Trigonal Ba3NbFe2O9 from first principles

The starting structure is a calculated one from the Alexandria database (agm004673864).

We optimised the atoms and lattice with plane-wave PBEsol in our DFT code, keeping the symmetry. For comparison we relaxed it with the machine-learned potential CHGNet 0.3.0 and r2SCAN (our DFT code).

Computing times, on virtual CPUs of a shared AMD EPYC server
Method | k-points | One run
PBEsol (our DFT code) | 7×7×5 | 69 s on 2 CPUs
r2SCAN (our DFT code) | 7×7×5 | 73 s on 1 CPU
r2SCAN-L (VASP) | 7×7×5 | not given
HSE06 (our DFT code) | 4×4×3 | 48 s on 4 CPUs
CHGNet 0.3.0 | n/a | under 1 s on 1 CPU
PBEsol+DMFT (w2dynamics) | 8×8×6 | not given
One run is the wall time to compute the 15-atom cell from scratch, at fixed geometry with those k-points, plus any analysis of its bands, orbitals and charges, which differs between methods. DMFT's k-points and times are for primitive cells, which can have fewer atoms, and one run covers its bands and all the iterations of its loop.

PBEsol often misses the gap of magnetic compounds like this one. The density of states is a broadened average over interpolated bands, and can be 20% or more from the value at the Fermi level itself. Bulk Ba3NbFe2O9 was computed with parallel spins. At its relaxed geometry under PBEsol, one antiparallel start ends about 275 meV per magnetic atom higher, and no other order was tried. The k-mesh alone can make changes of about 3% in the density of states, so its trend here is hardly resolved.

The crystal is trigonal, P-3m1 (No. 164), with a = 5.596 Å, c = 6.869 Å. Its sites are O 3e (0, 1/2, 0), 6i (0.3348, 0.1674, 0.332); Fe 2d (2/3, 1/3, 0.156); Nb 1b (0, 0, 1/2); Ba 1a (0, 0, 0), 2d (1/3, 2/3, 0.328).

At 0 K, PBEsol finds it unstable, with imaginary vibration at the zone centre (down to 275i cm⁻¹).

Method | Formation energy (eV/atom) | Bulk modulus (GPa) | Density of states within 0.4 eV of E_F (states/eV per atom) | Shear modulus (GPa)
PBEsol | −2.423 | 160 | 0.23 | 90
CHGNet 0.3.0 | n/a | 119 | n/a | 50
r2SCAN | n/a | n/a | 0.14 | n/a